CaTiIrAl (P-42m)

CaTiIrAl was built from MgTiIrAl (F-43m) by replacing Mg by Ca, then rearranging the Al and Ti atoms into a pattern of space group P-42m.

Method
VASP relaxed the cell in r2SCAN, with PBE PAW potentials (Al, Ca_sv, Ti_sv, Ir), a 450 eV cutoff, Gaussian smearing of 0.1 eV. That geometry also served for the hybrid HSE06 (VASP). A copy was also relaxed with PBEsol (VASP).

Computing times, on virtual CPUs of a shared AMD EPYC server
Method | k-points | One run
r2SCAN (VASP) | 5×5×5 | 3 min on 4 CPUs
PBEsol (VASP) | 5×5×5 | 2.6 min on 2 CPUs
r2SCAN+rVV10 (VASP) | 5×5×5 | 8.4 min on 1 CPU
TASK (VASP) | 5×5×5 | 40 min on 1 CPU
HSE06 (VASP) | 3×3×3 | 8.8 min on 16 CPUs
HSE12s (VASP) | 3×3×3 | 11 min on 16 CPUs
One run is the wall time to compute the 16-atom cell from scratch, at fixed geometry with those k-points, plus any analysis of its bands, orbitals and charges, which differs between methods.

A machine-learned potential finds that this structure, once disturbed, distorts and gains at least 209 meV per atom. Spin-orbit coupling is left out of the properties listed below, though the crystal holds Ir. The density of states is a broadened average over interpolated bands, and can be 20% or more from the value at the Fermi level itself.

Structure
data_CaTiIrAl
_symmetry_space_group_name_H-M 'P-42m'
_symmetry_Int_Tables_number 111
_cell_length_a 6.515
_cell_length_b 6.515
_cell_length_c 6.412
_cell_angle_alpha 90
_cell_angle_beta 90
_cell_angle_gamma 90
loop_
_atom_site_label
_atom_site_fract_x
_atom_site_fract_y
_atom_site_fract_z
Ca1 0.2498 0.2498 0.7439
Al1 0 0 0
Al2 0 0.5 0.5
Ti1 0.5 0.5 0
Al3 0.5 0.5 0.5
Ti2 0 0.5 0
Ti3 0 0 0.5
Ir1 0.2534 0.2534 0.2362

Stability
At 0 K, the machine-learned potential PET-OMAD-S finds no imaginary vibration at the zone centre. In r2SCAN another ordering, of space group F-43m, lies 76 meV/atom lower.

Properties
Method | Band gap (eV) | Formation energy (eV/atom) | Volume per atom (Å³) | Density of states within 0.4 eV of E_F (states/eV per atom)
r2SCAN | 0.08 | −0.416 | 17.01 | n/a
HSE06 | 0.48 | n/a | n/a | n/a
PBEsol | 0.00 | −0.349 | 16.65 | 0.44